Relaxed structures: Ti4GeSi7

One point defect at a time was put into Ti4GeSi7: Ge-on-Ti antisite (site 1 of 3); Ti vacancy (site 3 of 3). The perfect cell has 24 atoms. Its lattice was held, and the atoms relaxed.

Ti4GeSi7 (C2), relaxed in PBEsol (GPAW):
{"group": "C2", "cell": {"a": 8.542, "b": 8.239, "c": 4.792, "beta": 90.02}, "sites": [["Ge", "2b", 0, 0.3354, 0.5], ["Si", "2a", 0, 0.1591, 0], ["Si", "2a", 0, 0.8352, 0], ["Si", "2b", 0, 0.6672, 0.5], ["Si", "4c", 0.2468, 0.9151, 0.7567], ["Si", "4c", 0.2497, 0.5869, 0.7477], ["Ti", "2a", 0, 0.5015, 0], ["Ti", "2b", 0, 0.9985, 0.5], ["Ti", "4c", 0.2486, 0.7495, 0.2487]]}

A neutral Ge-on-Ti antisite (site 1 of 3) in Ti4GeSi7 (C2), 24-atom cell, relaxed in PBEsol (GPAW):
24
Lattice="4.2702 -4.1196 4.7911 4.2702 4.1196 4.7911 -4.2718 4.1196 4.7925" pbc="T T T"
Ti 0.023 -0.019 2.413
Ti 2.147 2.061 3.587
Si 2.102 -0.609 3.747
Si 0.056 1.269 4.779
Si 4.214 2.832 4.753
Si 2.15 0.778 6.005
Si 2.156 3.363 5.97
Si -2.125 4.936 6.007
Ge 4.273 -1.347 7.188
Si 4.232 1.341 7.232
Ge 0.009 2.794 7.201
Si -0.003 5.49 7.186
Si 2.115 4.737 8.237
Si 2.126 -0.604 8.295
Ti 2.145 2.062 8.412
Si 6.427 0.645 8.499
Ti 4.259 0.009 9.567
Si 0.013 1.31 9.598
Si 4.268 2.776 9.589
Ti 0.025 4.151 9.571
Ge 2.062 6.116 10.708
Ti 6.396 2.058 10.777
Si 2.166 3.287 10.761
Ti 4.257 4.12 11.996

A neutral Ti vacancy (site 3 of 3) in Ti4GeSi7 (C2), 24-atom cell, relaxed in PBEsol (GPAW):
23
Lattice="4.2702 -4.1196 4.7911 4.2702 4.1196 4.7911 -4.2718 4.1196 4.7925" pbc="T T T"
Si 2.011 -0.616 3.531
Ti 2.177 2.108 3.637
Si 4.23 -2.786 4.791
Si 0.04 1.333 4.792
Ti 0.008 4.126 4.808
Ti 2.092 -2.012 5.946
Si 2.152 0.742 6.002
Si 2.259 3.504 6.052
Si -2.193 4.772 6.069
Ge 4.27 -1.38 7.187
Si 4.27 1.379 7.187
Ge -0.001 2.789 7.188
Si -0.001 5.47 7.188
Si 2.191 4.772 8.306
Si 2.123 -0.721 8.421
Si 6.387 0.742 8.372
Ti 2.11 2.005 8.434
Si 4.235 2.732 9.581
Ti -0.01 4.126 9.567
Si 0.033 6.852 9.585
Si 2.145 3.399 10.745
Ti 2.158 6.124 10.733
Ti 4.269 4.108 11.979
